Computed properties of MnPdTe2 (P-3m1)

The starting structure is that of MnTe (P6_3/mmc), with 1/2 of the Mn replaced by Pd in one ordered arrangement.

How was it computed?
Our DFT code relaxed the cell in PBE, with our DFT code's soft PAW datasets, plane waves to 420 eV, Gaussian smearing of 0.1 eV. That geometry also served for the hybrid HSE06 (our DFT code). A copy was also relaxed with the machine-learned potential PET-OMat-S and r2SCAN (our DFT code).

Computing times, on virtual CPUs of a shared Intel Xeon (Granite Rapids) server
Method | k-points | One run
PBE (our DFT code) | 11×11×7 | 2.8 min on 1 CPU
r2SCAN (our DFT code) | 11×11×7 | 2.2 min on 1 CPU
HSE06 (our DFT code) | 6×6×4 | 72 s on 4 CPUs
PET-OMat-S | n/a | under 1 s on 1 CPU
One run is the wall time to compute the 4-atom cell from scratch, at fixed geometry with those k-points, plus any analysis of its bands, orbitals and charges, which differs between methods.

The density of states is a broadened average over interpolated bands, and can be 20% or more from the value at the Fermi level itself. The formation energy's elemental references include antiferromagnetic fcc Mn. Bulk MnPdTe2 was computed with parallel spins. At its relaxed geometry under PBE, the lower of two antiparallel starts ends about 15 meV per magnetic atom higher, and no other order was tried.

What does the calculation predict?
Property | PBE | HSE06 | PET-OMat-S | r2SCAN
Formation energy (eV/atom) | −0.231 | n/a | −0.256 | −0.396
Spin moment per atom (μB) | 0.89 | 0.97 | n/a | 0.92
Volume per atom (Å³) | 22.27 | n/a | 22.19 | 22.59
Bulk modulus (GPa) | 72 | n/a | 70 | n/a
Density of states at E_F (states/eV per atom) | 0.51 | n/a | n/a | 0.52
Shear modulus (GPa) | 18 | n/a | 16 | n/a
Debye temperature from elasticity (K) | 184 | n/a | 173 | n/a
Highest phonon at Γ (cm⁻¹) | 174 | n/a | 165 | n/a

It has no band gap in PBE, and the states at the Fermi level are mainly Te p, Mn d and Pd d. Local-orbital BLYP in the program SIESTA disagrees on the volume per atom, giving 24.65 Å³.

What is known of its stability?
At 0 K, PBE finds no imaginary vibration at the zone centre.

Where are the atoms?
The crystal is trigonal, P-3m1 (No. 164), with a = 4.211 Å, c = 5.802 Å. Its sites are Mn 1b (0, 0, 1/2); Pd 1a (0, 0, 0); Te 2d (1/3, 2/3, 0.255).